Cr2FeSi2P10 (P21/c)

The starting structure is that of FeP4 (P21/c), with the Fe on one of its sites replaced by Cr, and the P on one of its sites replaced by Si.

Method
VASP relaxed the atoms and the lattice in PBE, with PBE PAW potentials (Si, P, Cr_pv, Fe_pv), a 520 eV cutoff, Gaussian smearing of 0.1 eV and 6×2×4 k-points along the computed cell's own vectors. The spins are collinear and spin–orbit coupling is left out, so no moment has an orbital part. An atom's moment is the part within a sphere round it, so the atoms' moments needn't add up to the cell's. In a test, such moments on V to Ni lay typically 0.2 to 0.4 μB from measured ordered moments. In a test, a search of spin orders like the one below ended with antiparallel spins for three in four known antiferromagnets, and with parallel ones for seven in eight ferromagnets.

Computing times, on virtual CPUs of a shared Intel Xeon server
Method | k-points | Work | Runs | Total CPU time
PBE (VASP) | 6×2×4 | 1 cell of 30 atoms, relaxed | 6 | 9.9 h
A total includes any relaxation, mostly from another method's geometry, and further runs for band edges, spin states, other properties or references, whose cells and meshes can differ.

The PBE formation energy is against the pure elements, each relaxed by the same method, and has no fitted corrections. In a test on known compounds, such values lay typically 0.05 eV per atom from measured enthalpies, and over 0.18 in one case of ten. It doesn't show whether the crystal is stable against other compounds.

Structure
The crystal is monoclinic, P21/c (No. 14), with a = 4.912 Å, b = 13.715 Å, c = 7.120 Å, β = 102.7°. These and the sites are of the conventional cell, and the computed one has 30 atoms.

Element | Site | Position | Spin moment in PBE (μB)
Si | 4e | 0.0749, 0.2233, 0.3988 | −0.04
P | 4e | 0.5109, 0.2198, 0.0704 | −0.01
P | 4e | 0.2235, 0.4499, 0.2641 | −0.04
P | 4e | 0.3578, 0.8923, 0.1088 | −0.04
P | 4e | 0.2602, 0.1143, 0.2133 | 0.01
P | 4e | 0.3775, 0.5551, 0.0699 | −0.02
Cr | 4e | 0.1320, 0.8430, 0.3380 | 1.74
Fe | 2a | 0, 0, 0 | 0.65

Results
Net spin moment of the 30-atom cell: PBE gives 8.03 μB
Formation energy: PBE gives −0.180 eV/atom
Volume: PBE gives 15.60 Å³ per atom

In PBE the state given has parallel spins, and no gap or one of under 0.1 eV. Its spins started with sizes of 3 μB on Cr and 3 μB on Fe. The crystal was first relaxed from a start with parallel spins, and two other patterns of signs were then tried at that geometry. The first state is the one given. The nearest other had antiparallel spins that cancel, and lay 13 meV per atom of Cr or Fe above it. An order that wasn't tried may lie lower. The relaxation kept the symmetry of the atoms and their starting spins. Any distortions of under 0.02 Å were then averaged out.